Relaxed structures: LiSbOS

In LiSbOS, every S atom was replaced by Se or Te. Each began in the structure of LiSbOS, and the atoms and the lattice relaxed within its symmetry.

LiSbOSe (R3m), held on the lattice of LiSbOS, relaxed in PBEsol (VASP):
{"group": "R3m", "cell": {"a": 3.585, "c": 17.027}, "sites": [["Li", "3a", 0, 0, 0.4859], ["O", "3a", 0, 0, 0.7495], ["Sb", "3a", 0, 0, 0.0193], ["Se", "3a", 0, 0, 0.2453]]}
